Relaxed structures: HfNi2Al5

Biaxial strain was applied to HfNi2Al5 in the (001) plane. Positive strain is tensile. Indices refer to the conventional cell of the ordered crystal (I4/mmm). The atoms and the rest of the lattice relaxed, so that the only stress is the imposed one.

HfNi2Al5 (I4/mmm), relaxed in vdW-DF3-opt1 (Quantum ESPRESSO):
{"group": "I4/mmm", "cell": {"a": 3.991, "c": 14.457}, "sites": [["Al", "2b", 0, 0, 0.5], ["Al", "8g", 0, 0.5, 0.1478], ["Hf", "2a", 0, 0, 0], ["Ni", "4e", 0, 0, 0.2402]]}

HfNi2Al5 (I4/mmm), relaxed in AM05 (Quantum ESPRESSO) (doubtful):
{"group": "I4/mmm", "cell": {"a": 3.971, "c": 14.401}, "sites": [["Al", "2b", 0, 0, 0.5], ["Al", "8g", 0, 0.5, 0.1472], ["Hf", "2a", 0, 0, 0], ["Ni", "4e", 0, 0, 0.2409]]}

HfNi2Al5 (I4/mmm), relaxed in r2SCAN+rVV10 (VASP):
{"group": "I4/mmm", "cell": {"a": 3.973, "c": 14.387}, "sites": [["Al", "2b", 0, 0, 0.5], ["Al", "8g", 0, 0.5, 0.1474], ["Hf", "2a", 0, 0, 0], ["Ni", "4e", 0, 0, 0.2405]]}

HfNi2Al5 (I4/mmm), relaxed in optB88-vdW (SIESTA):
{"group": "I4/mmm", "cell": {"a": 4.028, "c": 14.59}, "sites": [["Al", "2b", 0, 0, 0.5], ["Al", "8g", 0, 0.5, 0.1468], ["Hf", "2a", 0, 0, 0], ["Ni", "4e", 0, 0, 0.2399]]}

HfNi2Al5 (I4/mmm), -1.5% biaxial strain in the (001) plane, relaxed in r2SCAN (VASP):
{"group": "I4/mmm", "cell": {"a": 3.919, "c": 14.565}, "sites": [["Al", "2b", 0, 0, 0.5], ["Al", "8g", 0, 0.5, 0.1468], ["Hf", "2a", 0, 0, 0], ["Ni", "4e", 0, 0, 0.2416]]}

HfNi2Al5 (I4/mmm), -1.5% biaxial strain in the (001) plane, relaxed in PBEsol (VASP):
{"group": "I4/mmm", "cell": {"a": 3.916, "c": 14.57}, "sites": [["Al", "2b", 0, 0, 0.5], ["Al", "8g", 0, 0.5, 0.1467], ["Hf", "2a", 0, 0, 0], ["Ni", "4e", 0, 0, 0.2418]]}

HfNi2Al5 (I4/mmm), -1.5% biaxial strain in the (001) plane, relaxed in vdW-DF3-opt1 (Quantum ESPRESSO):
{"group": "I4/mmm", "cell": {"a": 3.932, "c": 14.616}, "sites": [["Al", "2b", 0, 0, 0.5], ["Al", "8g", 0, 0.5, 0.1472], ["Hf", "2a", 0, 0, 0], ["Ni", "4e", 0, 0, 0.2415]]}

HfNi2Al5 (I4/mmm), -1.5% biaxial strain in the (001) plane, relaxed in r2SCAN+rVV10 (VASP):
{"group": "I4/mmm", "cell": {"a": 3.913, "c": 14.545}, "sites": [["Al", "2b", 0, 0, 0.5], ["Al", "8g", 0, 0.5, 0.1468], ["Hf", "2a", 0, 0, 0], ["Ni", "4e", 0, 0, 0.2417]]}

HfNi2Al5 (I4/mmm), -1.5% biaxial strain in the (001) plane, relaxed in optB88-vdW (SIESTA):
{"group": "I4/mmm", "cell": {"a": 3.967, "c": 14.752}, "sites": [["Al", "2b", 0, 0, 0.5], ["Al", "8g", 0, 0.5, 0.1462], ["Hf", "2a", 0, 0, 0], ["Ni", "4e", 0, 0, 0.2413]]}

HfNi2Al5 (I4/mmm), -3% biaxial strain in the (001) plane, relaxed in r2SCAN (VASP):
{"group": "I4/mmm", "cell": {"a": 3.859, "c": 14.722}, "sites": [["Al", "2b", 0, 0, 0.5], ["Al", "8g", 0, 0.5, 0.1462], ["Hf", "2a", 0, 0, 0], ["Ni", "4e", 0, 0, 0.2428]]}

HfNi2Al5 (I4/mmm), -3% biaxial strain in the (001) plane, relaxed in PBEsol (VASP):
{"group": "I4/mmm", "cell": {"a": 3.856, "c": 14.733}, "sites": [["Al", "2b", 0, 0, 0.5], ["Al", "8g", 0, 0.5, 0.146], ["Hf", "2a", 0, 0, 0], ["Ni", "4e", 0, 0, 0.2431]]}

HfNi2Al5 (I4/mmm), -3% biaxial strain in the (001) plane, relaxed in vdW-DF3-opt1 (Quantum ESPRESSO):
{"group": "I4/mmm", "cell": {"a": 3.872, "c": 14.776}, "sites": [["Al", "2b", 0, 0, 0.5], ["Al", "8g", 0, 0.5, 0.1466], ["Hf", "2a", 0, 0, 0], ["Ni", "4e", 0, 0, 0.2429]]}

HfNi2Al5 (I4/mmm), -3% biaxial strain in the (001) plane, relaxed in r2SCAN+rVV10 (VASP):
{"group": "I4/mmm", "cell": {"a": 3.853, "c": 14.702}, "sites": [["Al", "2b", 0, 0, 0.5], ["Al", "8g", 0, 0.5, 0.1461], ["Hf", "2a", 0, 0, 0], ["Ni", "4e", 0, 0, 0.2429]]}

HfNi2Al5 (I4/mmm), -3% biaxial strain in the (001) plane, relaxed in optB88-vdW (SIESTA):
{"group": "I4/mmm", "cell": {"a": 3.907, "c": 14.91}, "sites": [["Al", "2b", 0, 0, 0.5], ["Al", "8g", 0, 0.5, 0.1456], ["Hf", "2a", 0, 0, 0], ["Ni", "4e", 0, 0, 0.2427]]}

HfNi2Al5 (I4/mmm), -4.5% biaxial strain in the (001) plane, relaxed in r2SCAN (VASP):
{"group": "I4/mmm", "cell": {"a": 3.799, "c": 14.888}, "sites": [["Al", "2b", 0, 0, 0.5], ["Al", "8g", 0, 0.5, 0.1454], ["Hf", "2a", 0, 0, 0], ["Ni", "4e", 0, 0, 0.2441]]}

HfNi2Al5 (I4/mmm), -4.5% biaxial strain in the (001) plane, relaxed in PBEsol (VASP):
{"group": "I4/mmm", "cell": {"a": 3.797, "c": 14.908}, "sites": [["Al", "2b", 0, 0, 0.5], ["Al", "8g", 0, 0.5, 0.1453], ["Hf", "2a", 0, 0, 0], ["Ni", "4e", 0, 0, 0.2445]]}

HfNi2Al5 (I4/mmm), -4.5% biaxial strain in the (001) plane, relaxed in vdW-DF3-opt1 (Quantum ESPRESSO):
{"group": "I4/mmm", "cell": {"a": 3.812, "c": 14.943}, "sites": [["Al", "2b", 0, 0, 0.5], ["Al", "8g", 0, 0.5, 0.1458], ["Hf", "2a", 0, 0, 0], ["Ni", "4e", 0, 0, 0.2442]]}

HfNi2Al5 (I4/mmm), -4.5% biaxial strain in the (001) plane, relaxed in AM05 (Quantum ESPRESSO) (doubtful):
{"group": "I4/mmm", "cell": {"a": 3.793, "c": 14.901}, "sites": [["Al", "2b", 0, 0, 0.5], ["Al", "8g", 0, 0.5, 0.1451], ["Hf", "2a", 0, 0, 0], ["Ni", "4e", 0, 0, 0.2445]]}

HfNi2Al5 (I4/mmm), -4.5% biaxial strain in the (001) plane, relaxed in r2SCAN+rVV10 (VASP):
{"group": "I4/mmm", "cell": {"a": 3.794, "c": 14.867}, "sites": [["Al", "2b", 0, 0, 0.5], ["Al", "8g", 0, 0.5, 0.1453], ["Hf", "2a", 0, 0, 0], ["Ni", "4e", 0, 0, 0.2441]]}

HfNi2Al5 (I4/mmm), -4.5% biaxial strain in the (001) plane, relaxed in optB88-vdW (SIESTA):
{"group": "I4/mmm", "cell": {"a": 3.846, "c": 15.076}, "sites": [["Al", "2b", 0, 0, 0.5], ["Al", "8g", 0, 0.5, 0.1448], ["Hf", "2a", 0, 0, 0], ["Ni", "4e", 0, 0, 0.2441]]}

HfNi2Al5 (I4/mmm), -4.5% biaxial strain in the (001) plane, other dimensions held, relaxed in r2SCAN (VASP):
{"group": "I4/mmm", "cell": {"a": 3.799, "c": 14.407}, "sites": [["Al", "2b", 0, 0, 0.5], ["Al", "8g", 0, 0.5, 0.1453], ["Hf", "2a", 0, 0, 0], ["Ni", "4e", 0, 0, 0.243]]}

HfNi2Al5 (I4/mmm), -4.5% biaxial strain in the (001) plane, other dimensions held, relaxed in PBEsol (VASP):
{"group": "I4/mmm", "cell": {"a": 3.797, "c": 14.409}, "sites": [["Al", "2b", 0, 0, 0.5], ["Al", "8g", 0, 0.5, 0.1451], ["Hf", "2a", 0, 0, 0], ["Ni", "4e", 0, 0, 0.2432]]}

HfNi2Al5 (I4/mmm), -4.5% biaxial strain in the (001) plane, other dimensions held, relaxed in vdW-DF3-opt1 (Quantum ESPRESSO):
{"group": "I4/mmm", "cell": {"a": 3.812, "c": 14.457}, "sites": [["Al", "2b", 0, 0, 0.5], ["Al", "8g", 0, 0.5, 0.1456], ["Hf", "2a", 0, 0, 0], ["Ni", "4e", 0, 0, 0.2431]]}

HfNi2Al5 (I4/mmm), -4.5% biaxial strain in the (001) plane, other dimensions held, relaxed in r2SCAN+rVV10 (VASP):
{"group": "I4/mmm", "cell": {"a": 3.794, "c": 14.386}, "sites": [["Al", "2b", 0, 0, 0.5], ["Al", "8g", 0, 0.5, 0.1452], ["Hf", "2a", 0, 0, 0], ["Ni", "4e", 0, 0, 0.2431]]}

HfNi2Al5 (I4/mmm), -4.5% biaxial strain in the (001) plane, other dimensions held, relaxed in optB88-vdW (SIESTA):
{"group": "I4/mmm", "cell": {"a": 3.846, "c": 14.59}, "sites": [["Al", "2b", 0, 0, 0.5], ["Al", "8g", 0, 0.5, 0.1446], ["Hf", "2a", 0, 0, 0], ["Ni", "4e", 0, 0, 0.243]]}
